Relaxed structures: SrCuO2

In SrCuO2, one Cu atom in 8 was replaced by Zr, Hf or Re. All runs used one cell of 32 atoms, in which the atoms and the lattice relaxed.

Zr substituting for Cu in SrCuO2 (Cmcm), 1 in 8, relaxed in r2SCAN:
32
Lattice="0 0 8.0048 7.1528 -0.3222 -4.0024 1.4191 8.0724 -4.0024" pbc="T T T"
O 7.083 4.892 -5.01
Cu 6.942 6.828 -5.01
O 5.141 2.59 -3.108
Sr 5.231 5.036 -3.146
Cu 5.117 0.683 -2.999
Sr 1.602 5.395 -3.039
O 6.886 6.888 -2.997
O 3.347 7.191 -2.931
O 5.223 0.641 -1.008
O 1.604 0.861 -1.008
Sr 6.965 2.401 -1.008
Sr 3.441 2.562 -1.008
O 7.154 4.83 -1.008
O 3.754 5.213 -1.008
Cu 6.834 6.693 -1.008
Zr 3.995 7.296 -1.008
Cu 1.587 1.011 0.946
O 1.583 2.918 0.937
O 3.347 7.191 0.915
Cu 5.117 0.683 0.983
Sr 1.602 5.395 1.023
O 6.886 6.888 0.981
O 5.141 2.59 1.092
Sr 5.231 5.036 1.13
O 4.369 0.28 2.994
O 1.494 0.953 2.994
Sr 7.014 2.394 2.994
Sr 3.347 2.642 2.994
O 3.519 5.076 2.994
Cu 3.426 7.01 2.994
Cu 1.587 1.011 5.043
O 1.583 2.918 5.052

Zr substituting for Cu in SrCuO2 (Cmcm), 1 in 8, relaxed in PBEsol:
32
Lattice="0.0001 0 7.9677 7.1125 -0.307 -3.9837 1.4259 8.0199 -3.9838" pbc="T T T"
O 7.047 4.858 -4.987
Cu 6.895 6.783 -4.987
O 5.12 2.591 -3.09
Sr 5.201 5.006 -3.136
Cu 5.074 0.694 -2.991
Sr 1.593 5.363 -3.021
O 6.834 6.85 -2.99
O 3.31 7.148 -2.903
O 5.201 0.646 -1.003
O 1.617 0.845 -1.003
Sr 6.931 2.394 -1.003
Sr 3.43 2.552 -1.003
O 7.139 4.799 -1.003
O 3.762 5.181 -1.003
Cu 6.795 6.645 -1.003
Zr 4.007 7.252 -1.003
Cu 1.601 1.014 0.948
O 1.588 2.911 0.924
O 3.311 7.148 0.896
Cu 5.074 0.694 0.984
Sr 1.593 5.363 1.014
O 6.835 6.85 0.984
O 5.12 2.591 1.083
Sr 5.201 5.006 1.13
O 4.383 0.303 2.981
O 1.51 0.971 2.98
Sr 6.985 2.381 2.981
Sr 3.341 2.637 2.981
O 3.509 5.043 2.981
Cu 3.421 6.956 2.98
Cu 1.601 1.014 5.013
O 1.588 2.911 5.037

Zr substituting for Cu in SrCuO2 (Cmcm), 1 in 8, relaxed in HSE06 (doubtful: the cells may differ in a second way, such as a distortion that only some of them made, so their differences needn't come from the stated change):
32
Lattice="0 0 8.3615 7.4408 -0.1919 -4.1807 1.6131 7.8457 -4.1807" pbc="T T T"
Sr 7.442 2.488 -5.234
O 7.431 4.887 -5.234
Cu 7.298 6.749 -5.234
Sr 5.461 5.015 -3.367
O 5.584 2.586 -3.311
Cu 5.5 0.725 -3.12
O 7.194 6.718 -2.893
O 3.3 7.031 -2.892
O 5.451 0.736 -1.053
O 1.75 0.83 -1.053
Sr 3.632 2.537 -1.053
Sr 7.201 2.461 -1.053
O 7.715 4.83 -1.053
O 4.284 5.058 -1.053
Cu 7.09 6.578 -1.053
Zr 4.073 7.107 -1.053
O 1.867 2.867 0.816
O 7.194 6.718 0.787
O 3.3 7.031 0.787
Cu 5.5 0.725 1.014
Cu 1.7 1.033 0.967
Sr 1.654 5.282 1.108
O 5.584 2.586 1.205
Sr 5.461 5.015 1.261
O 4.246 0.169 3.128
O 1.615 1.171 3.128
Sr 3.626 2.561 3.128
O 3.82 4.958 3.128
Cu 3.667 6.821 3.128
Sr 1.654 5.282 5.148
Cu 1.7 1.033 5.289
O 1.867 2.867 5.44

Hf substituting for Cu in SrCuO2 (Cmcm), 1 in 8, relaxed in r2SCAN:
32
Lattice="0 0 7.9834 7.2578 0.2778 -3.9917 2.1373 8.1627 -3.9917" pbc="T T T"
O 7.156 5.354 -4.979
Cu 7.387 7.287 -4.979
O 7.3 7.455 -3.053
Cu 5.433 1.144 -2.951
Sr 5.584 5.564 -3.016
O 3.877 7.428 -2.98
O 5.554 3.032 -2.823
O 6.783 0.452 -0.987
O 2.046 1.04 -0.987
Sr 3.7 2.979 -0.987
Sr 7.392 2.97 -0.987
O 3.51 5.474 -0.987
O 7.265 5.486 -0.987
Cu 7.322 7.41 -0.987
Hf 3.416 7.537 -0.987
O 5.554 3.032 0.849
Cu 5.433 1.144 0.976
Cu 2.098 1.167 0.964
O 1.981 3.052 0.991
Sr 5.584 5.564 1.042
O 3.877 7.428 1.006
Sr 1.871 5.442 1.126
O 7.3 7.455 1.078
O 2.248 1.125 3.005
O 5.569 1.094 3.005
Sr 3.846 2.904 3.005
Sr 7.364 2.889 3.005
O 3.652 5.349 3.005
Cu 3.838 7.271 3.005
Sr 1.871 5.442 4.883
Cu 2.098 1.167 5.045
O 1.981 3.052 5.018

Hf substituting for Cu in SrCuO2 (Cmcm), 1 in 8, relaxed in PBEsol:
32
Lattice="0 0 7.9566 7.1352 0.3011 -3.9783 2.1279 8.1498 -3.9783" pbc="T T T"
O 7.046 5.367 -4.962
Cu 7.392 7.237 -4.962
Sr 5.502 5.603 -3.008
O 7.288 7.46 -2.993
Cu 5.488 1.174 -2.949
O 3.76 7.413 -2.937
O 5.509 3.076 -2.84
O 6.452 0.649 -0.984
O 2.017 1.016 -0.984
Sr 3.665 2.954 -0.984
Sr 7.279 3.045 -0.984
O 3.416 5.485 -0.984
O 7.156 5.493 -0.984
Cu 7.254 7.405 -0.984
Hf 3.209 7.548 -0.984
O 5.509 3.076 0.872
Cu 2.023 1.147 0.965
Cu 5.488 1.174 0.981
O 1.986 3.029 0.99
Sr 5.502 5.603 1.041
O 3.76 7.413 0.969
O 7.288 7.46 1.025
Sr 1.891 5.385 1.146
O 2.134 1.097 2.994
O 5.464 1.111 2.994
Sr 3.776 2.871 2.994
Sr 7.254 2.937 2.994
O 3.623 5.316 2.994
Cu 3.752 7.244 2.994
Sr 1.891 5.385 4.843
Cu 2.023 1.147 5.024
O 1.986 3.029 4.999

Hf substituting for Cu in SrCuO2 (Cmcm), 1 in 8, relaxed in HSE06 (doubtful: the cells may differ in a second way, such as a distortion that only some of them made, so their differences needn't come from the stated change):
32
Lattice="0 0 8.3728 7.4484 0.1904 -4.1864 2.1041 7.9255 -4.1864" pbc="T T T"
Sr 7.576 2.769 -5.222
O 7.077 5.191 -5.222
Cu 7.73 6.939 -5.222
O 7.615 7.094 -3.387
Sr 5.766 5.42 -3.171
Cu 5.598 1.024 -3.142
O 5.549 2.89 -2.939
O 4.159 7.21 -2.881
O 6.94 0.377 -1.035
O 2.028 0.92 -1.035
Sr 7.415 2.829 -1.035
Sr 3.675 2.875 -1.035
O 3.259 5.29 -1.035
O 7.411 5.252 -1.035
Cu 7.547 7.113 -1.035
Hf 3.413 7.32 -1.035
O 1.86 2.944 0.845
O 4.159 7.21 0.81
O 5.549 2.89 0.868
Cu 2.048 1.123 0.986
Cu 5.598 1.024 1.072
Sr 5.766 5.42 1.101
Sr 1.976 5.274 1.269
O 7.615 7.094 1.316
O 5.705 1.012 3.151
O 2.08 1.301 3.151
Sr 3.968 2.74 3.151
O 3.612 5.121 3.151
Cu 3.815 6.985 3.151
Sr 1.976 5.274 5.033
Cu 2.048 1.123 5.316
O 1.86 2.944 5.457

Re substituting for Cu in SrCuO2 (Cmcm), 1 in 8, spin-polarized, relaxed in r2SCAN:
32
Lattice="0 0 7.9664 7.2222 0.021 -3.9832 1.8287 8.1612 -3.9832" pbc="T T T"
Sr 7.264 2.713 -4.979
O 7.228 5.241 -4.979
Cu 7.237 7.171 -4.979
Sr 5.492 5.371 -3.063
Cu 5.43 1.005 -2.992
O 5.458 2.92 -2.99
O 7.19 7.265 -2.988
O 3.405 7.295 -2.787
O 1.908 0.85 -0.996
O 5.449 0.91 -0.996
Sr 3.646 2.691 -0.996
Sr 7.217 2.733 -0.996
O 3.673 5.244 -0.996
O 7.231 5.242 -0.996
Re 3.667 7.154 -0.996
Cu 7.136 7.175 -0.996
O 3.405 7.295 0.795
Cu 1.823 1.097 0.946
Cu 5.43 1.005 1
O 5.458 2.92 0.999
O 1.844 3.008 0.959
O 7.19 7.265 0.996
Sr 1.736 5.409 1.07
Sr 5.492 5.371 1.071
O 5.424 0.916 2.987
O 1.841 0.998 2.987
Sr 3.654 2.749 2.987
O 3.701 5.259 2.987
Cu 3.784 7.132 2.987
Sr 1.736 5.409 4.905
Cu 1.823 1.097 5.029
O 1.844 3.008 5.016

Re substituting for Cu in SrCuO2 (Cmcm), 1 in 8, spin-polarized, relaxed in PBEsol:
32
Lattice="0 0 7.959 7.1864 0.0147 -3.9795 1.8128 8.07 -3.9795" pbc="T T T"
Sr 7.224 2.672 -4.974
O 7.192 5.157 -4.974
Cu 7.204 7.07 -4.974
Sr 5.469 5.312 -3.068
Cu 5.398 0.991 -2.989
O 5.434 2.886 -2.987
O 7.149 7.175 -2.989
O 3.394 7.238 -2.788
O 1.874 0.852 -0.995
O 5.41 0.893 -0.995
Sr 3.62 2.651 -0.995
Sr 7.168 2.694 -0.995
O 3.67 5.168 -0.995
O 7.196 5.158 -0.995
Re 3.648 7.058 -0.995
Cu 7.071 7.075 -0.995
O 3.394 7.238 0.798
Cu 1.813 1.084 0.948
Cu 5.398 0.991 1
O 5.434 2.886 0.997
O 1.852 2.978 0.953
O 7.149 7.175 0.999
Sr 5.469 5.312 1.078
Sr 1.72 5.361 1.077
O 5.383 0.902 2.985
O 1.802 0.997 2.985
Sr 3.625 2.714 2.985
O 3.685 5.194 2.985
Cu 3.759 7.052 2.985
Sr 1.72 5.361 4.892
Cu 1.813 1.084 5.022
O 1.852 2.978 5.016

Re substituting for Cu in SrCuO2 (Cmcm), 1 in 8, spin-polarized, relaxed in HSE06 (doubtful):
32
Lattice="0 0 8.0065 7.2345 0.0312 -4.0032 1.8434 8.1783 -4.0032" pbc="T T T"
Sr 7.286 2.741 -5.004
O 7.245 5.252 -5.004
Cu 7.258 7.191 -5.004
Sr 5.511 5.377 -3.088
Cu 5.445 1.007 -3.007
O 5.489 2.941 -3.002
O 7.198 7.261 -3.004
O 3.376 7.305 -2.769
O 1.928 0.875 -1.001
O 5.468 0.917 -1.001
Sr 3.656 2.718 -1.001
Sr 7.229 2.759 -1.001
O 3.687 5.291 -1.001
O 7.26 5.254 -1.001
Re 3.656 7.191 -1.001
Cu 7.152 7.199 -1.001
O 3.376 7.305 0.767
Cu 1.839 1.101 0.946
Cu 5.445 1.007 1.005
O 5.489 2.941 1
O 1.875 3.016 0.966
O 7.198 7.261 1.003
Sr 1.736 5.407 1.086
Sr 5.511 5.377 1.086
O 5.432 0.924 3.002
O 1.852 0.996 3.002
Sr 3.665 2.777 3.002
O 3.725 5.274 3.002
Cu 3.811 7.159 3.002
Sr 1.736 5.407 4.919
O 1.875 3.016 5.039
Cu 1.839 1.101 5.059
